Relaxed structures: Cs6OCl4

A uniaxial stress strained Cs6OCl4 along [0001]. Positive strain is tensile. The atoms and the rest of the lattice relaxed, so that the only stress is the imposed one.

Cs6OCl4 (R-3c), -1% uniaxial strain along [0001], relaxed in PBEsol:
{"group": "R-3c", "cell": {"a": 13.162, "c": 16.353}, "sites": [["Cl", "6a", 0, 0, 0.25], ["Cl", "18e", 0, 0.3859, 0.25], ["Cs", "36f", 0.034, 0.189, 0.4006], ["O", "6b", 0, 0, 0]]}

Cs6OCl4 (R-3c), +1% uniaxial strain along [0001], relaxed in PBEsol:
{"group": "R-3c", "cell": {"a": 13.092, "c": 16.683}, "sites": [["Cl", "6a", 0, 0, 0.25], ["Cl", "18e", 0, 0.3858, 0.25], ["Cs", "36f", 0.0341, 0.189, 0.4014], ["O", "6b", 0, 0, 0]]}

Cs6OCl4 (R-3c), +2% uniaxial strain along [0001], relaxed in PBEsol:
{"group": "R-3c", "cell": {"a": 13.061, "c": 16.849}, "sites": [["Cl", "6a", 0, 0, 0.25], ["Cl", "18e", 0, 0.3859, 0.25], ["Cs", "36f", 0.0342, 0.1891, 0.4018], ["O", "6b", 0, 0, 0]]}

Cs6OCl4 (R-3c), +2% uniaxial strain along [0001], other dimensions held, relaxed in PBEsol:
{"group": "R-3c", "cell": {"a": 13.127, "c": 16.849}, "sites": [["Cl", "6a", 0, 0, 0.25], ["Cl", "18e", 0, 0.3865, 0.25], ["Cs", "36f", 0.0342, 0.1885, 0.4018], ["O", "6b", 0, 0, 0]]}
